Relaxed structures: InTe

In InTe, every In atom was replaced by B or Al. Each began in the structure of InTe, and the atoms and the lattice relaxed within its symmetry.

InTe (R-3m), relaxed in rev-vdW-DF2 (Quantum ESPRESSO):
{"group": "R-3m", "cell": {"a": 4.357, "c": 26.656}, "sites": [["In", "6c", 0, 0, 0.0524], ["Te", "6c", 0, 0, 0.2291]]}

InTe (R-3m), relaxed in LDA (SIESTA):
{"group": "R-3m", "cell": {"a": 4.284, "c": 25.846}, "sites": [["In", "6c", 0, 0, 0.053], ["Te", "6c", 0, 0, 0.2266]]}

AlTe (R-3m), relaxed in LDA (SIESTA):
{"group": "R-3m", "cell": {"a": 4.058, "c": 25.329}, "sites": [["Al", "6c", 0, 0, 0.05], ["Te", "6c", 0, 0, 0.2327]]}
